Relaxed structures: BaCl2

Films of BaCl2 with (111) faces were cut to different thicknesses. Each has the bulk's composition, and bare surfaces. The in-plane lattice was held at the bulk's, and all atoms relaxed.

The (111) surface of BaCl2 (Fm-3m), 4.2 Å film, relaxed in r2SCAN (VASP):
3
Lattice="5.1855 0 0 -2.5928 4.4908 0 0 0 15.0914" pbc="T T F"
Cl 0 0 6.432
Ba 0 2.994 7.546
Cl 2.593 1.497 8.66

The (111) surface of BaCl2 (Fm-3m), 4.2 Å film, relaxed in PBEsol (Quantum ESPRESSO):
3
Lattice="5.1226 0 0 -2.5613 4.4363 0 0 0 15.0914" pbc="T T F"
Cl 0 0 6.455
Ba 0 2.958 7.546
Cl 2.561 1.479 8.637

The (111) surface of BaCl2 (Fm-3m), 4.2 Å film, relaxed in LDA (GPAW):
3
Lattice="5.046 0 0 -2.523 4.3699 0 0 0 15.0914" pbc="T T F"
Cl 0 0 6.469
Ba 0 2.913 7.546
Cl 2.523 1.457 8.622

The (111) surface of BaCl2 (Fm-3m), 8.4 Å film, relaxed in r2SCAN (VASP):
6
Lattice="5.1855 0 0 -2.5928 4.4908 0 0 0 19.2743" pbc="T T F"
Cl 0 0 6.439
Ba 0 2.994 7.538
Cl 2.593 1.497 8.607
Cl 0 2.994 10.667
Ba 2.593 1.497 11.736
Cl 0 0 12.835

The (111) surface of BaCl2 (Fm-3m), 8.4 Å film, relaxed in PBEsol (Quantum ESPRESSO):
6
Lattice="5.1226 0 0 -2.5613 4.4363 0 0 0 19.2743" pbc="T T F"
Cl 0 0 6.491
Ba 0 2.958 7.569
Cl 2.561 1.479 8.621
Cl 0 2.958 10.653
Ba 2.561 1.479 11.705
Cl 0 0 12.784

The (111) surface of BaCl2 (Fm-3m), 8.4 Å film, relaxed in LDA (GPAW):
6
Lattice="5.046 0 0 -2.523 4.3699 0 0 0 19.2743" pbc="T T F"
Cl 0 0 6.532
Ba 0 2.913 7.592
Cl 2.523 1.457 8.638
Cl 0 2.913 10.636
Ba 2.523 1.457 11.683
Cl 0 0 12.742

The (111) surface of BaCl2 (Fm-3m), 12.5 Å film, relaxed in r2SCAN (VASP):
9
Lattice="5.1855 0 0 -2.5928 4.4908 0 0 0 23.4572" pbc="T T F"
Cl 0 0 6.408
Ba 0 2.994 7.508
Cl 2.593 1.497 8.568
Cl 0 2.994 10.659
Ba 2.593 1.497 11.729
Cl 0 0 12.798
Cl 2.593 1.497 14.889
Ba 0 0 15.95
Cl 0 2.994 17.049

The (111) surface of BaCl2 (Fm-3m), 12.5 Å film, relaxed in PBEsol (Quantum ESPRESSO):
9
Lattice="5.1226 0 0 -2.5613 4.4363 0 0 0 23.4572" pbc="T T F"
Cl 0 0 6.487
Ba 0 2.958 7.567
Cl 2.561 1.479 8.61
Cl 0 2.958 10.673
Ba 2.561 1.479 11.729
Cl 0 0 12.784
Cl 2.561 1.479 14.847
Ba 0 0 15.891
Cl 0 2.958 16.97

The (111) surface of BaCl2 (Fm-3m), 12.5 Å film, relaxed in LDA (GPAW):
9
Lattice="5.046 0 0 -2.523 4.3699 0 0 0 23.4572" pbc="T T F"
Cl 0 0 6.552
Ba 0 2.913 7.613
Cl 2.523 1.457 8.65
Cl 0 2.913 10.68
Ba 2.523 1.457 11.729
Cl 0 0 12.777
Cl 2.523 1.457 14.807
Ba 0 0 15.844
Cl 0 2.913 16.905

The (111) surface of BaCl2 (Fm-3m), 16.7 Å film, relaxed in r2SCAN (VASP):
12
Lattice="5.1855 0 0 -2.5928 4.4908 0 0 0 27.6401" pbc="T T F"
Cl 0 0 6.382
Ba 0 2.994 7.48
Cl 2.593 1.497 8.541
Cl 0 2.994 10.63
Ba 2.593 1.497 11.699
Cl 0 0 12.76
Cl 2.593 1.497 14.88
Ba 0 0 15.941
Cl 0 2.994 17.01
Cl 0 0 19.099
Ba 0 2.994 20.16
Cl 2.593 1.497 21.258

The (111) surface of BaCl2 (Fm-3m), 16.7 Å film, relaxed in PBEsol (Quantum ESPRESSO):
12
Lattice="5.1226 0 0 -2.5613 4.4363 0 0 0 27.6401" pbc="T T F"
Cl 0 0 6.487
Ba 0 2.958 7.567
Cl 2.561 1.479 8.611
Cl 0 2.958 10.671
Ba 2.561 1.479 11.725
Cl 0 0 12.772
Cl 2.561 1.479 14.868
Ba 0 0 15.915
Cl 0 2.958 16.969
Cl 0 0 19.029
Ba 0 2.958 20.073
Cl 2.561 1.479 21.153

The (111) surface of BaCl2 (Fm-3m), 16.7 Å film, relaxed in LDA (GPAW):
12
Lattice="5.046 0 0 -2.523 4.3699 0 0 0 27.6401" pbc="T T F"
Cl 0 0 6.574
Ba 0 2.913 7.635
Cl 2.523 1.457 8.672
Cl 0 2.913 10.702
Ba 2.523 1.457 11.749
Cl 0 0 12.788
Cl 2.523 1.457 14.852
Ba 0 0 15.891
Cl 0 2.913 16.939
Cl 0 0 18.968
Ba 0 2.913 20.005
Cl 2.523 1.457 21.066
